Relaxed structures: Zn2SeTe

In Zn2SeTe, one Zn atom in 18 (next to 3 Se and 1 Te) was replaced by Ag or Cd. All runs used one cell of 36 atoms, in which the atoms and the lattice relaxed.

Ag substituting for Zn (next to 3 Se and 1 Te) in Zn2SeTe (P3m1), 1 in 18, relaxed in PBEsol (VASP):
{"group": "R3m", "cell": {"a": 12.37, "c": 20.561}, "sites": [["Ag", "3a", 0, 0, 0.9496], ["Se", "9b", 0.1021, 0.551, 0.6548], ["Se", "9b", 0.1096, 0.5548, 0.3173], ["Se", "9b", 0.1109, 0.2218, 0.3195], ["Te", "3a", 0, 0, 0.1533], ["Te", "3a", 0, 0, 0.4875], ["Te", "3a", 0, 0, 0.8179], ["Te", "18c", 0.0005, 0.3318, 0.8216], ["Zn", "3a", 0, 0, 0.2822], ["Zn", "3a", 0, 0, 0.6167], ["Zn", "9b", 0.1078, 0.5539, 0.7716], ["Zn", "9b", 0.1102, 0.2205, 0.7687], ["Zn", "9b", 0.1105, 0.5552, 0.1048], ["Zn", "18c", 0.003, 0.3344, 0.9506]]}

Cd substituting for Zn (next to 3 Se and 1 Te) in Zn2SeTe (P3m1), 1 in 18, relaxed in PBEsol (VASP):
{"group": "R3m", "cell": {"a": 12.461, "c": 20.45}, "sites": [["Cd", "3a", 0, 0, 0.9492], ["Se", "9b", 0.0986, 0.5493, 0.6551], ["Se", "9b", 0.1103, 0.5552, 0.3179], ["Se", "9b", 0.1109, 0.2217, 0.3192], ["Te", "3a", 0, 0, 0.1529], ["Te", "3a", 0, 0, 0.4869], ["Te", "3a", 0, 0, 0.8135], ["Te", "18c", 0.0012, 0.3341, 0.4874], ["Zn", "3a", 0, 0, 0.2821], ["Zn", "3a", 0, 0, 0.6161], ["Zn", "9b", 0.1086, 0.5543, 0.4373], ["Zn", "9b", 0.1089, 0.5545, 0.7742], ["Zn", "9b", 0.111, 0.2221, 0.439], ["Zn", "18c", 0.0006, 0.3355, 0.9494]]}
